Relaxed structures: YTaO4

The crystal structure of YTaO4 was changed from P-4m2 to P2/c or C2/c. The composition was held, and the atoms and the lattice relaxed within each structure's symmetry.

YTaO4 (P-4m2), unstable to distortion according to a learned potential, relaxed in r2SCAN (VASP):
{"group": "P-4m2", "cell": {"a": 3.568, "c": 5.384}, "sites": [["O", "2g", 0, 0.5, 0.3235], ["O", "2g", 0, 0.5, 0.7682], ["Ta", "1c", 0.5, 0.5, 0.5], ["Y", "1a", 0, 0, 0]]}

YTaO4 (P-4m2), unstable to distortion according to a learned potential, relaxed in PBE (CP2K):
{"group": "P-4m2", "cell": {"a": 3.576, "c": 5.43}, "sites": [["O", "2g", 0, 0.5, 0.3285], ["O", "2g", 0, 0.5, 0.7708], ["Ta", "1c", 0.5, 0.5, 0.5], ["Y", "1a", 0, 0, 0]]}

YTaO4 (P2/c), relaxed in PBE (CP2K):
{"group": "P2/c", "cell": {"a": 5.133, "b": 5.521, "c": 5.317, "beta": 96.6}, "sites": [["O", "4g", 0.2503, 0.0901, 0.1027], ["O", "4g", 0.271, 0.433, 0.4987], ["Ta", "2f", 0.5, 0.3088, 0.25], ["Y", "2e", 0, 0.2325, 0.75]]}
